Relaxed structures: AlSbO4

In AlSbO4, every Sb atom was replaced by N, As or Bi. Each began in the structure of AlSbO4, and the atoms and the lattice relaxed within its symmetry.

AlAsO4 (P3221), relaxed in PBEsol (VASP):
{"group": "P3_221", "cell": {"a": 5.05, "c": 11.327}, "sites": [["Al", "3a", 0, 0.457, "1/3"], ["As", "3b", 0, 0.4547, "5/6"], ["O", "6c", 0.1054, 0.7006, 0.7174], ["O", "6c", 0.1122, 0.7102, 0.2125]]}

AlBiO4 (P3221), relaxed in PBEsol (VASP):
{"group": "P3_221", "cell": {"a": 5.129, "c": 12.113}, "sites": [["Al", "3a", 0, 0.4358, "1/3"], ["Bi", "3b", 0, 0.4352, "5/6"], ["O", "6c", 0.0403, 0.6536, 0.2139], ["O", "6c", 0.0768, 0.6925, 0.6985]]}

AlBiO4 (P3221), held on the lattice of AlSbO4, relaxed in PBEsol (VASP):
{"group": "P3_221", "cell": {"a": 5.192, "c": 11.829}, "sites": [["Al", "3a", 0, 0.4338, "1/3"], ["Bi", "3b", 0, 0.4311, "5/6"], ["O", "6c", 0.0413, 0.6547, 0.2128], ["O", "6c", 0.0799, 0.694, 0.6978]]}
